Relaxed structures: WO2Cl2

Sheets with different numbers of (100) layers were taken from layered WO2Cl2, stacked as in the bulk. Indices refer to the conventional cell of the ordered crystal (Cc). Each sheet stands free in vacuum, and its atoms and in-plane lattice relaxed.

WO2Cl2 (Cc), relaxed in r2SCAN+rVV10:
{"group": "Cc", "cell": {"a": 14.492, "b": 3.868, "c": 7.62, "beta": 105.17}, "sites": [["Cl", "4a", 0.1618, 0.0141, 0.5464], ["Cl", "4a", 0.3382, 0.4858, 0.8853], ["O", "4a", 0, 0.4913, 0.483], ["O", "4a", 0.5, 0.4926, 0.7306], ["W", "4a", 0.5, 0.4431, 0.4997]]}

WO2Cl2 (Cc), relaxed in rVV10:
{"group": "Cc", "cell": {"a": 14.347, "b": 3.912, "c": 7.716, "beta": 105.53}, "sites": [["Cl", "4a", 0.166, 0.0138, 0.5485], ["Cl", "4a", 0.334, 0.4861, 0.8833], ["O", "4a", 0, 0.0068, 0.2307], ["O", "4a", 0.5, 0.0087, 0.9831], ["W", "4a", 0.5, 0.4447, 0.4994]]}

A sheet of WO2Cl2 (Cc), 1 layer, relaxed in r2SCAN+rVV10:
10
Lattice="3.8672 0 0 0 7.6288 0 0 0 17.5885" pbc="T T F"
Cl 3.803 0.258 6.531
Cl 0.064 4.072 6.531
W 0.213 0.002 8.794
O 1.961 0.133 8.794
O 3.839 2.057 8.794
W 3.654 3.816 8.794
O 1.907 3.947 8.794
O 0.028 5.872 8.794
Cl 3.803 0.258 11.058
Cl 0.064 4.072 11.058

A sheet of WO2Cl2 (Cc), 1 layer, relaxed in rVV10:
10
Lattice="3.9093 0 0 0 7.7209 0 0 0 17.5885" pbc="T T F"
Cl 3.845 0.259 6.499
Cl 0.064 4.119 6.499
W 0.207 0.006 8.794
O 1.981 0.135 8.794
O 3.884 2.082 8.794
W 3.702 3.866 8.794
O 1.928 3.995 8.794
O 0.025 5.942 8.794
Cl 3.845 0.259 11.09
Cl 0.064 4.119 11.09

A sheet of WO2Cl2 (Cc), 2 layers, relaxed in r2SCAN+rVV10:
20
Lattice="3.8672 0 0 0 7.6251 0 0 0 24.5015" pbc="T T F"
Cl 3.806 0.26 6.488
Cl 0.061 4.072 6.488
W 0.216 0.003 8.751
O 1.964 0.133 8.753
O 3.839 2.057 8.753
W 3.651 3.816 8.751
O 1.903 3.945 8.753
O 0.028 5.869 8.753
Cl 3.809 0.261 11.015
Cl 0.059 4.074 11.015
Cl 1.992 2.177 13.487
Cl 1.876 5.99 13.487
O 1.905 0.16 15.749
O 3.837 2.048 15.749
O 1.962 3.972 15.749
O 0.03 5.861 15.749
W 1.717 1.919 15.75
W 2.15 5.731 15.75
Cl 1.994 2.176 18.013
Cl 1.873 5.988 18.013

A sheet of WO2Cl2 (Cc), 2 layers, relaxed in rVV10:
20
Lattice="3.9104 0 0 0 7.7194 0 0 0 24.5015" pbc="T T F"
Cl 3.849 0.263 6.491
Cl 0.061 4.123 6.491
W 0.211 0.008 8.786
O 1.985 0.136 8.787
O 3.885 2.083 8.787
W 3.699 3.868 8.786
O 1.925 3.996 8.787
O 0.026 5.943 8.787
Cl 3.852 0.265 11.081
Cl 0.058 4.124 11.081
Cl 2.012 2.201 13.421
Cl 1.898 6.061 13.421
O 1.929 0.16 15.714
W 1.743 1.944 15.716
O 3.88 2.072 15.714
O 1.981 4.019 15.714
W 2.167 5.804 15.716
O 0.03 5.932 15.714
Cl 2.016 2.199 18.011
Cl 1.895 6.059 18.011

A sheet of WO2Cl2 (Cc), 3 layers, relaxed in r2SCAN+rVV10:
30
Lattice="3.867 0 0 0 7.6235 0 0 0 31.4145" pbc="T T F"
Cl 3.807 0.262 6.452
Cl 0.06 4.074 6.452
W 0.217 0.006 8.715
O 1.964 0.135 8.716
O 3.839 2.059 8.716
W 3.65 3.818 8.715
O 1.903 3.947 8.716
O 0.028 5.87 8.716
Cl 3.809 0.264 10.979
Cl 0.058 4.075 10.979
Cl 1.989 2.178 13.444
Cl 1.878 5.99 13.444
O 1.905 0.159 15.707
W 1.714 1.918 15.707
O 3.834 2.047 15.707
O 1.962 3.971 15.707
W 2.153 5.73 15.707
O 0.033 5.859 15.707
Cl 1.989 2.178 17.971
Cl 1.878 5.99 17.971
Cl 0.057 0.281 20.435
Cl 3.81 4.093 20.435
W 3.65 0.023 22.699
O 1.903 0.152 22.698
O 0.028 2.076 22.698
W 0.217 3.835 22.699
O 1.964 3.964 22.698
O 3.839 5.888 22.698
Cl 0.06 0.28 24.963
Cl 3.807 4.091 24.963

A sheet of WO2Cl2 (Cc), 3 layers, relaxed in rVV10:
30
Lattice="3.9108 0 0 0 7.7192 0 0 0 31.4145" pbc="T T F"
Cl 3.85 0.267 6.49
Cl 0.061 4.127 6.49
W 0.212 0.012 8.785
O 1.985 0.14 8.786
O 3.885 2.087 8.786
W 3.699 3.871 8.785
O 1.925 3.999 8.786
O 0.026 5.947 8.786
Cl 3.853 0.269 11.08
Cl 0.058 4.128 11.08
Cl 2.01 2.205 13.413
Cl 1.901 6.065 13.413
O 1.929 0.161 15.707
W 1.74 1.945 15.707
O 3.877 2.073 15.707
O 1.982 4.021 15.707
W 2.17 5.805 15.707
O 0.033 5.932 15.707
Cl 2.011 2.204 18.002
Cl 1.9 6.064 18.002
Cl 0.057 0.281 20.335
Cl 3.854 4.14 20.335
W 3.699 0.023 22.63
O 1.925 0.151 22.628
O 0.026 2.098 22.628
W 0.212 3.883 22.63
O 1.986 4.01 22.628
O 3.885 5.958 22.628
Cl 0.06 0.278 24.925
Cl 3.851 4.138 24.925
